Computed properties of Cs2CdBi2Te5 (Pnma)

Cs2CdBi2Te5 was built from Cs2CdBi2S5 (Pnma) by replacing S by Te.

Structure relaxed by PBEsol in our DFT code. Also run on that structure: the hybrid HSE06@PBE (GPAW). Relaxed separately: the machine-learned potential SevenNet-0.

Computing times, on virtual CPUs of a shared Intel Xeon (Granite Rapids) server
Method | k-points | One run
PBEsol (our DFT code) | 2×5×1 | 2.6 min on 12 CPUs
r2SCAN (our DFT code) | 2×5×1 | 78 s on 16 CPUs
HSE06@PBE (GPAW) | 1×3×1 | not given
SevenNet-0 | n/a | under 1 s on 1 CPU
One run is the wall time to compute the 40-atom cell from scratch, at fixed geometry with those k-points, plus any analysis of its bands, orbitals and charges, which differs between methods.

The HSE06@PBE k-mesh misses a band edge, which was reached by a step of 0.14 eV along the PBEsol bands. Spin-orbit coupling is left out of the properties listed below, though the crystal holds Bi and Te. In PBEsol, the valence edge lies off the points of symmetry and was only roughly located, which at times puts the hole mass 10% or more off.

{"space_group": "Pnma (No. 62)", "abc_angstrom": [17.255, 4.568, 20.103], "angles": [90, 90, 90], "sites": [["Te", "4c", 0.1298, 0.25, 0.4792], ["Te", "4c", 0.1364, 0.75, 0.0597], ["Te", "4c", 0.3224, 0.25, 0.1524], ["Te", "4c", 0.1995, 0.25, 0.8382], ["Te", "4c", 0.0995, 0.25, 0.2486], ["Cd", "4c", 0.2064, 0.25, 0.3562], ["Cs", "4c", 0, 0.75, 0.3721], ["Cs", "4c", 0.4634, 0.25, 0.3907], ["Bi", "4c", 0.2557, 0.25, 0.0184], ["Bi", "4c", 0.2089, 0.75, 0.1984]]}

Cd has 4 Te at 2.80 to 2.84 Å.

Property | Method and value
Band gap (eV) | PBEsol gives 1.34, HSE06@PBE gives 1.92
Formation energy (eV/atom) | PBEsol gives −0.582, SevenNet-0 gives −0.654
Volume per atom (Å³) | PBEsol gives 39.61, SevenNet-0 gives 41.83
Bulk modulus (GPa) | SevenNet-0 gives 15
Harmonic-mean electron mass (m_e) | PBEsol gives 0.297
Harmonic-mean hole mass (m_e) | PBEsol gives 0.84

In PBEsol the gap is indirect; the valence edge is mainly Te p.

At 0 K, SevenNet-0 finds no imaginary vibration in a supercell of 80 atoms.